Relaxed structures: Pt9AuSn2

Biaxial strain was applied to Pt9AuSn2 in the (001) plane. Positive strain is tensile. The atoms and the rest of the lattice relaxed, so that the only stress is the imposed one.

Pt9AuSn2 (P4/mmm), relaxed in r2SCAN:
{"group": "P4/mmm", "cell": {"a": 4.002, "c": 12.089}, "sites": [["Au", "1c", 0.5, 0.5, 0], ["Pt", "1a", 0, 0, 0], ["Pt", "2e", 0, 0.5, 0.5], ["Pt", "2g", 0, 0, 0.3358], ["Pt", "4i", 0, 0.5, 0.1677], ["Sn", "2h", 0.5, 0.5, 0.328]]}

Pt9AuSn2 (P4/mmm), relaxed in HSEsol:
{"group": "P4/mmm", "cell": {"a": 3.952, "c": 12.007}, "sites": [["Au", "1c", 0.5, 0.5, 0], ["Pt", "1a", 0, 0, 0], ["Pt", "2e", 0, 0.5, 0.5], ["Pt", "2g", 0, 0, 0.3359], ["Pt", "4i", 0, 0.5, 0.1679], ["Sn", "2h", 0.5, 0.5, 0.3282]]}

Pt9AuSn2 (P4/mmm), +1% biaxial strain in the (001) plane, relaxed in r2SCAN:
{"group": "P4/mmm", "cell": {"a": 4.042, "c": 11.913}, "sites": [["Au", "1c", 0.5, 0.5, 0], ["Pt", "1a", 0, 0, 0], ["Pt", "2e", 0, 0.5, 0.5], ["Pt", "2g", 0, 0, 0.3354], ["Pt", "4i", 0, 0.5, 0.1676], ["Sn", "2h", 0.5, 0.5, 0.3278]]}

Pt9AuSn2 (P4/mmm), +1% biaxial strain in the (001) plane, relaxed in PBEsol:
{"group": "P4/mmm", "cell": {"a": 4.02, "c": 11.849}, "sites": [["Au", "1c", 0.5, 0.5, 0], ["Pt", "1a", 0, 0, 0], ["Pt", "2e", 0, 0.5, 0.5], ["Pt", "2g", 0, 0, 0.335], ["Pt", "4i", 0, 0.5, 0.1668], ["Sn", "2h", 0.5, 0.5, 0.3278]]}

Pt9AuSn2 (P4/mmm), +1% biaxial strain in the (001) plane, relaxed in HSE06:
{"group": "P4/mmm", "cell": {"a": 4.02, "c": 11.935}, "sites": [["Au", "1c", 0.5, 0.5, 0], ["Pt", "1a", 0, 0, 0], ["Pt", "2e", 0, 0.5, 0.5], ["Pt", "2g", 0, 0, 0.3359], ["Pt", "4i", 0, 0.5, 0.1681], ["Sn", "2h", 0.5, 0.5, 0.328]]}

Pt9AuSn2 (P4/mmm), +1% biaxial strain in the (001) plane, relaxed in HSEsol:
{"group": "P4/mmm", "cell": {"a": 3.991, "c": 11.817}, "sites": [["Au", "1c", 0.5, 0.5, 0], ["Pt", "1a", 0, 0, 0], ["Pt", "2e", 0, 0.5, 0.5], ["Pt", "2g", 0, 0, 0.3356], ["Pt", "4i", 0, 0.5, 0.1678], ["Sn", "2h", 0.5, 0.5, 0.328]]}

Pt9AuSn2 (P4/mmm), +2% biaxial strain in the (001) plane, relaxed in r2SCAN:
{"group": "P4/mmm", "cell": {"a": 4.082, "c": 11.735}, "sites": [["Au", "1c", 0.5, 0.5, 0], ["Pt", "1a", 0, 0, 0], ["Pt", "2e", 0, 0.5, 0.5], ["Pt", "2g", 0, 0, 0.335], ["Pt", "4i", 0, 0.5, 0.1675], ["Sn", "2h", 0.5, 0.5, 0.3274]]}

Pt9AuSn2 (P4/mmm), +2% biaxial strain in the (001) plane, relaxed in PBEsol:
{"group": "P4/mmm", "cell": {"a": 4.06, "c": 11.679}, "sites": [["Au", "1c", 0.5, 0.5, 0], ["Pt", "1a", 0, 0, 0], ["Pt", "2e", 0, 0.5, 0.5], ["Pt", "2g", 0, 0, 0.3346], ["Pt", "4i", 0, 0.5, 0.1667], ["Sn", "2h", 0.5, 0.5, 0.3276]]}

Pt9AuSn2 (P4/mmm), +2% biaxial strain in the (001) plane, relaxed in HSE06:
{"group": "P4/mmm", "cell": {"a": 4.059, "c": 11.746}, "sites": [["Au", "1c", 0.5, 0.5, 0], ["Pt", "1a", 0, 0, 0], ["Pt", "2e", 0, 0.5, 0.5], ["Pt", "2g", 0, 0, 0.3352], ["Pt", "4i", 0, 0.5, 0.1678], ["Sn", "2h", 0.5, 0.5, 0.3274]]}

Pt9AuSn2 (P4/mmm), +2% biaxial strain in the (001) plane, relaxed in HSEsol:
{"group": "P4/mmm", "cell": {"a": 4.03, "c": 11.634}, "sites": [["Au", "1c", 0.5, 0.5, 0], ["Pt", "1a", 0, 0, 0], ["Pt", "2e", 0, 0.5, 0.5], ["Pt", "2g", 0, 0, 0.3349], ["Pt", "4i", 0, 0.5, 0.1675], ["Sn", "2h", 0.5, 0.5, 0.3274]]}

Pt9AuSn2 (P4/mmm), +3% biaxial strain in the (001) plane, relaxed in r2SCAN:
{"group": "P4/mmm", "cell": {"a": 4.122, "c": 11.56}, "sites": [["Au", "1c", 0.5, 0.5, 0], ["Pt", "1a", 0, 0, 0], ["Pt", "2e", 0, 0.5, 0.5], ["Pt", "2g", 0, 0, 0.3346], ["Pt", "4i", 0, 0.5, 0.1674], ["Sn", "2h", 0.5, 0.5, 0.3272]]}

Pt9AuSn2 (P4/mmm), +3% biaxial strain in the (001) plane, relaxed in PBEsol:
{"group": "P4/mmm", "cell": {"a": 4.1, "c": 11.501}, "sites": [["Au", "1c", 0.5, 0.5, 0], ["Pt", "1a", 0, 0, 0], ["Pt", "2e", 0, 0.5, 0.5], ["Pt", "2g", 0, 0, 0.3342], ["Pt", "4i", 0, 0.5, 0.1666], ["Sn", "2h", 0.5, 0.5, 0.3273]]}

Pt9AuSn2 (P4/mmm), +3% biaxial strain in the (001) plane, relaxed in HSE06:
{"group": "P4/mmm", "cell": {"a": 4.099, "c": 11.56}, "sites": [["Au", "1c", 0.5, 0.5, 0], ["Pt", "1a", 0, 0, 0], ["Pt", "2e", 0, 0.5, 0.5], ["Pt", "2g", 0, 0, 0.3347], ["Pt", "4i", 0, 0.5, 0.1678], ["Sn", "2h", 0.5, 0.5, 0.3272]]}

Pt9AuSn2 (P4/mmm), +3% biaxial strain in the (001) plane, relaxed in HSEsol:
{"group": "P4/mmm", "cell": {"a": 4.07, "c": 11.451}, "sites": [["Au", "1c", 0.5, 0.5, 0], ["Pt", "1a", 0, 0, 0], ["Pt", "2e", 0, 0.5, 0.5], ["Pt", "2g", 0, 0, 0.3345], ["Pt", "4i", 0, 0.5, 0.1675], ["Sn", "2h", 0.5, 0.5, 0.3272]]}

Pt9AuSn2 (P4/mmm), +3% biaxial strain in the (001) plane, other dimensions held, relaxed in r2SCAN:
{"group": "P4/mmm", "cell": {"a": 4.122, "c": 12.089}, "sites": [["Au", "1c", 0.5, 0.5, 0], ["Pt", "1a", 0, 0, 0], ["Pt", "2e", 0, 0.5, 0.5], ["Pt", "2g", 0, 0, 0.336], ["Pt", "4i", 0, 0.5, 0.1679], ["Sn", "2h", 0.5, 0.5, 0.3266]]}

Pt9AuSn2 (P4/mmm), +3% biaxial strain in the (001) plane, other dimensions held, relaxed in PBEsol:
{"group": "P4/mmm", "cell": {"a": 4.1, "c": 12.024}, "sites": [["Au", "1c", 0.5, 0.5, 0], ["Pt", "1a", 0, 0, 0], ["Pt", "2e", 0, 0.5, 0.5], ["Pt", "2g", 0, 0, 0.3353], ["Pt", "4i", 0, 0.5, 0.1667], ["Sn", "2h", 0.5, 0.5, 0.3268]]}

Pt9AuSn2 (P4/mmm), +3% biaxial strain in the (001) plane, other dimensions held, relaxed in HSE06:
{"group": "P4/mmm", "cell": {"a": 4.099, "c": 12.13}, "sites": [["Au", "1c", 0.5, 0.5, 0], ["Pt", "1a", 0, 0, 0], ["Pt", "2e", 0, 0.5, 0.5], ["Pt", "2g", 0, 0, 0.3365], ["Pt", "4i", 0, 0.5, 0.1686], ["Sn", "2h", 0.5, 0.5, 0.327]]}

Pt9AuSn2 (P4/mmm), +3% biaxial strain in the (001) plane, other dimensions held, relaxed in HSEsol:
{"group": "P4/mmm", "cell": {"a": 4.07, "c": 12.008}, "sites": [["Au", "1c", 0.5, 0.5, 0], ["Pt", "1a", 0, 0, 0], ["Pt", "2e", 0, 0.5, 0.5], ["Pt", "2g", 0, 0, 0.3361], ["Pt", "4i", 0, 0.5, 0.1681], ["Sn", "2h", 0.5, 0.5, 0.3269]]}
